Relaxed structures: Sn3PtS7Te

In Sn3PtS7Te, every Sn atom was replaced by Hf or Pb. Each began in the structure of Sn3PtS7Te, and the atoms and the lattice relaxed within its symmetry.

Sn3PtS7Te (R3m), relaxed in MS-PBEl (VASP):
{"group": "R3m", "cell": {"a": 7.638, "c": 17.754}, "sites": [["Pt", "3a", 0, 0, 0.3771], ["S", "3a", 0, 0, 0.6248], ["S", "9b", 0.0382, 0.5191, 0.1228], ["S", "9b", 0.1871, 0.3742, 0.9645], ["Sn", "9b", 0.1684, 0.3367, 0.2097], ["Te", "3a", 0, 0, 0.1069]]}

Sn3PtS7Te (R3m), relaxed in rev-vdW-DF2 (CP2K):
{"group": "R3m", "cell": {"a": 7.648, "c": 17.73}, "sites": [["Pt", "3a", 0, 0, 0.377], ["S", "3a", 0, 0, 0.6287], ["S", "9b", 0.0313, 0.5157, 0.1215], ["S", "9b", 0.1839, 0.3678, 0.9658], ["Sn", "9b", 0.1688, 0.3377, 0.2098], ["Te", "3a", 0, 0, 0.103]]}

Hf3PtS7Te (R3m), relaxed in PBEsol (our DFT code):
{"group": "R3m", "cell": {"a": 7.371, "c": 16.984}, "sites": [["Hf", "9b", 0.173, 0.3459, 0.2053], ["Pt", "3a", 0, 0, 0.3877], ["S", "3a", 0, 0, 0.6238], ["S", "9b", 0.1699, 0.3398, 0.4605], ["S", "9b", 0.1914, 0.3828, 0.9645], ["Te", "3a", 0, 0, 0.0975]]}

Hf3PtS7Te (R3m), relaxed in r2SCAN+rVV10 (our DFT code):
{"group": "R3m", "cell": {"a": 7.437, "c": 17.164}, "sites": [["Hf", "9b", 0.1723, 0.3446, 0.2068], ["Pt", "3a", 0, 0, 0.3841], ["S", "3a", 0, 0, 0.6239], ["S", "9b", 0.002, 0.501, 0.1267], ["S", "9b", 0.1892, 0.3784, 0.9635], ["Te", "3a", 0, 0, 0.1008]]}

Hf3PtS7Te (R3m), relaxed in MS-PBEl (VASP):
{"group": "R3m", "cell": {"a": 7.525, "c": 17.29}, "sites": [["Hf", "9b", 0.1729, 0.3458, 0.2062], ["Pt", "3a", 0, 0, 0.3849], ["S", "3a", 0, 0, 0.6217], ["S", "9b", 0.0067, 0.5033, 0.1275], ["S", "9b", 0.1933, 0.3867, 0.9635], ["Te", "3a", 0, 0, 0.1018]]}

Hf3PtS7Te (R3m), relaxed in HSE06 (our DFT code):
{"group": "R3m", "cell": {"a": 7.512, "c": 17.287}, "sites": [["Hf", "9b", 0.1721, 0.3441, 0.2073], ["Pt", "3a", 0, 0, 0.3827], ["S", "3a", 0, 0, 0.6229], ["S", "9b", 0.0108, 0.5054, 0.1265], ["S", "9b", 0.191, 0.382, 0.9636], ["Te", "3a", 0, 0, 0.1024]]}

Pb3PtS7Te (R3m), relaxed in PBEsol (our DFT code):
{"group": "R3m", "cell": {"a": 7.134, "c": 20.641}, "sites": [["Pb", "9b", 0.171, 0.3419, 0.4581], ["Pt", "3a", 0, 0, 0.6105], ["S", "3a", 0, 0, 0.3824], ["S", "9b", 0.0062, 0.5031, 0.3461], ["S", "9b", 0.1744, 0.3489, 0.2146], ["Te", "3a", 0, 0, 0.951]]}

Pb3PtS7Te (R3m), relaxed in r2SCAN+rVV10 (our DFT code):
{"group": "R3m", "cell": {"a": 7.167, "c": 20.942}, "sites": [["Pb", "9b", 0.1707, 0.3413, 0.4588], ["Pt", "3a", 0, 0, 0.6088], ["S", "3a", 0, 0, 0.3844], ["S", "9b", 0.0041, 0.502, 0.345], ["S", "9b", 0.1744, 0.3488, 0.2139], ["Te", "3a", 0, 0, 0.9533]]}

Pb3PtS7Te (R3m), relaxed in MS-PBEl (VASP):
{"group": "R3m", "cell": {"a": 7.206, "c": 22.295}, "sites": [["Pb", "9b", 0.0076, 0.5038, 0.8708], ["Pt", "3a", 0, 0, 0.3949], ["S", "3a", 0, 0, 0.6078], ["S", "9b", 0.0225, 0.5112, 0.1207], ["S", "9b", 0.1725, 0.345, 0.9932], ["Te", "3a", 0, 0, 0.0433]]}

Pb3PtS7Te (R3m), relaxed in HSE06 (our DFT code):
{"group": "R3m", "cell": {"a": 7.192, "c": 21.779}, "sites": [["Pb", "9b", 0.1697, 0.3395, 0.461], ["Pt", "3a", 0, 0, 0.6061], ["S", "3a", 0, 0, 0.3901], ["S", "9b", 0.0067, 0.5034, 0.342], ["S", "9b", 0.1783, 0.3566, 0.2126], ["Te", "3a", 0, 0, 0.957]]}

Pb3PtS7Te (R3m), relaxed in rev-vdW-DF2 (CP2K):
{"group": "R3m", "cell": {"a": 7.314, "c": 20.831}, "sites": [["Pb", "9b", 0.005, 0.5025, 0.8761], ["Pt", "3a", 0, 0, 0.3896], ["S", "3a", 0, 0, 0.6195], ["S", "9b", 0.0157, 0.5079, 0.118], ["S", "9b", 0.1709, 0.3418, 0.9867], ["Te", "3a", 0, 0, 0.0485]]}

Pb3PtS7Te (R3m), held on the lattice of Sn3PtS7Te, relaxed in r2SCAN (our DFT code):
{"group": "R3m", "cell": {"a": 7.581, "c": 17.681}, "sites": [["Pb", "9b", 0.1678, 0.3356, 0.2139], ["Pt", "3a", 0, 0, 0.3832], ["S", "3a", 0, 0, 0.6323], ["S", "9b", 0.0116, 0.5058, 0.6455], ["S", "9b", 0.0237, 0.5119, 0.1166], ["Te", "3a", 0, 0, 0.0564]]}

Pb3PtS7Te (R3m), held on the lattice of Sn3PtS7Te, relaxed in PBEsol (our DFT code):
{"group": "R3m", "cell": {"a": 7.519, "c": 17.559}, "sites": [["Pb", "9b", 0.1678, 0.3356, 0.2127], ["Pt", "3a", 0, 0, 0.3818], ["S", "3a", 0, 0, 0.6335], ["S", "9b", 0.0189, 0.5094, 0.1157], ["S", "9b", 0.1671, 0.3341, 0.979], ["Te", "3a", 0, 0, 0.0624]]}

Pb3PtS7Te (R3m), held on the lattice of Sn3PtS7Te, relaxed in r2SCAN+rVV10 (our DFT code):
{"group": "R3m", "cell": {"a": 7.516, "c": 17.6}, "sites": [["Pb", "9b", 0.1674, 0.3348, 0.2132], ["Pt", "3a", 0, 0, 0.3829], ["S", "3a", 0, 0, 0.6326], ["S", "9b", 0.0098, 0.5049, 0.6457], ["S", "9b", 0.0179, 0.5089, 0.1164], ["Te", "3a", 0, 0, 0.059]]}

Pb3PtS7Te (R3m), held on the lattice of Sn3PtS7Te, relaxed in MS-PBEl (VASP):
{"group": "R3m", "cell": {"a": 7.638, "c": 17.755}, "sites": [["Pb", "9b", 0.1675, 0.335, 0.2137], ["Pt", "3a", 0, 0, 0.3829], ["S", "3a", 0, 0, 0.6314], ["S", "9b", 0.0093, 0.5046, 0.646], ["S", "9b", 0.0295, 0.5147, 0.1165], ["Te", "3a", 0, 0, 0.057]]}

Pb3PtS7Te (R3m), held on the lattice of Sn3PtS7Te, relaxed in HSE06 (our DFT code):
{"group": "R3m", "cell": {"a": 7.576, "c": 17.589}, "sites": [["Pb", "9b", 0.168, 0.3359, 0.2143], ["Pt", "3a", 0, 0, 0.383], ["S", "3a", 0, 0, 0.6321], ["S", "9b", 0.0185, 0.5093, 0.646], ["S", "9b", 0.0286, 0.5143, 0.1165], ["Te", "3a", 0, 0, 0.0544]]}
